GdMoN3 (Cmcm)

GdMoN3 was modelled from YMoN3 (Cmcm) by replacing Y by Bi, then replacing Bi by Gd.

How was it computed?
PBEsol: plane-wave DFT (our DFT code), gave the structure
HSE06: hybrid DFT (VASP), at the PBEsol geometry
r2SCAN: meta-GGA DFT (our DFT code), relaxed for itself

Computing times, on virtual CPUs of a shared AMD EPYC server
Method | k-points | One run
PBEsol (our DFT code) | 7×4×7 | 78 s on 1 CPU
r2SCAN (our DFT code) | 7×4×7 | 61 s on 1 CPU
mBEEF (VASP) | 7×4×7 | not given
M06-SX (VASP) | 4×2×4 | not given
HSE06 (VASP) | 4×2×4 | not given
One run is the wall time to compute the 10-atom cell from scratch, at fixed geometry with those k-points, plus any analysis of its bands, orbitals and charges, which differs between methods.

PBEsol: Without U the 4f levels lie too near the Fermi level. HSE06: An open 4f shell can settle in one of several states. r2SCAN: Without U the 4f levels lie too near the Fermi level. Bulk GdMoN3 was computed with parallel spins. At its relaxed geometry under PBEsol, the lower of two antiparallel starts ends within 15 meV per magnetic atom, so the true order is left open.

Where are the atoms?
data_GdMoN3
_symmetry_space_group_name_H-M 'Cmcm'
_symmetry_Int_Tables_number 63
_cell_length_a 3.445
_cell_length_b 13.059
_cell_length_c 6.017
_cell_angle_alpha 90
_cell_angle_beta 90
_cell_angle_gamma 90
loop_
_atom_site_label
_atom_site_fract_x
_atom_site_fract_y
_atom_site_fract_z
N1 0 0.0037 0.25
N2 0 0.6598 0.0201
Gd1 0 0.1842 0.75
Mo1 0 0.5705 0.25

What does the calculation predict?
Property | Method and value
Band gap (eV) | PBEsol gives 0.70, HSE06 gives 1.53, r2SCAN gives 0.96
Formation energy (eV/atom) | PBEsol gives −0.973, r2SCAN gives −1.054
Spin moment per atom (μB) | PBEsol gives 1.40, HSE06 gives 1.40, r2SCAN gives 1.40
Volume per atom (Å³) | PBEsol gives 13.54, r2SCAN gives 13.88

In PBEsol the valence edge is mainly N p; the conduction edge is mainly Mo d. The machine-learned potential MACE-MPA-0 has no result, as it relaxes the parent to another structure.

What is known of its stability?
At 0 K, PBEsol finds no imaginary vibration at the zone centre.